Relaxed structures: MnFe3Pt2Ni2

In MnFe3Pt2Ni2, one Pt atom in 8 was replaced by Cu or Pd. All runs used one cell of 32 atoms, in which the atoms and the lattice relaxed.

Cu substituting for Pt in MnFe3Pt2Ni2 (Pmmm), 1 in 8, spin-polarized, relaxed in PBEsol:
{"group": "Fmm2", "cell": {"a": 7.402, "b": 14.184, "c": 14.866}, "sites": [["Cu", "4a", 0, 0, 0.3792], ["Fe", "8b", 0.25, 0.25, 0.2499], ["Fe", "8d", 0.2443, 0, 0.2532], ["Fe", "16e", 0.2471, 0.123, 0.38], ["Fe", "16e", 0.2488, 0.1247, 0.119], ["Mn", "8c", 0, 0.1222, 0.2513], ["Mn", "8c", 0, 0.1238, 0.7507], ["Ni", "8b", 0.25, 0.25, 0.4996], ["Ni", "8c", 0, 0.1231, 0.4983], ["Ni", "8c", 0, 0.1258, 0.9996], ["Ni", "8d", 0.2478, 0, 0.4991], ["Pt", "4a", 0, 0, 0.1209], ["Pt", "4a", 0, 0, 0.6226], ["Pt", "4a", 0, 0, 0.8788], ["Pt", "8c", 0, 0.2491, 0.6222], ["Pt", "8c", 0, 0.2492, 0.3773]]}

Pd substituting for Pt in MnFe3Pt2Ni2 (Pmmm), 1 in 8, spin-polarized, relaxed in PBEsol:
{"group": "Fmm2", "cell": {"a": 7.428, "b": 14.223, "c": 14.96}, "sites": [["Fe", "8b", 0.25, 0.25, 0.25], ["Fe", "8d", 0.2499, 0, 0.2497], ["Fe", "16e", 0.2496, 0.1248, 0.1184], ["Fe", "16e", 0.2499, 0.125, 0.8819], ["Mn", "8c", 0, 0.1249, 0.75], ["Mn", "8c", 0, 0.1251, 0.2499], ["Ni", "8b", 0.25, 0.25, 0.0001], ["Ni", "8c", 0, 0.1249, 0.4999], ["Ni", "8c", 0, 0.1251, 0], ["Ni", "8d", 0.2496, 0, 0.9999], ["Pd", "4a", 0, 0, 0.6218], ["Pt", "4a", 0, 0, 0.122], ["Pt", "4a", 0, 0, 0.3782], ["Pt", "4a", 0, 0, 0.8776], ["Pt", "8c", 0, 0.2491, 0.6221], ["Pt", "8c", 0, 0.2499, 0.3779]]}
